Relaxed structures: YScAlN3

In YScAlN3, a fraction x of the Y atoms was replaced by Ga. Every composition used one cell of 12 atoms with 2 of these sites, and the atoms and the lattice relaxed.

YGaSc2Al2N6 (C2), relaxed in PBE (Quantum ESPRESSO):
{"group": "C2", "cell": {"a": 5.388, "b": 9.556, "c": 5.381, "beta": 108.69}, "sites": [["Al", "2a", 0, 0.666, 0], ["Al", "2b", 0, 0.1568, 0.5], ["Ga", "2b", 0, 0.8112, 0.5], ["N", "4c", 0.2312, 0.8254, 0.2617], ["N", "4c", 0.247, 0.6634, 0.7431], ["N", "4c", 0.2484, 0.5235, 0.2478], ["Sc", "2a", 0, 0.0032, 0], ["Sc", "2b", 0, 0.502, 0.5], ["Y", "2a", 0, 0.3362, 0]]}
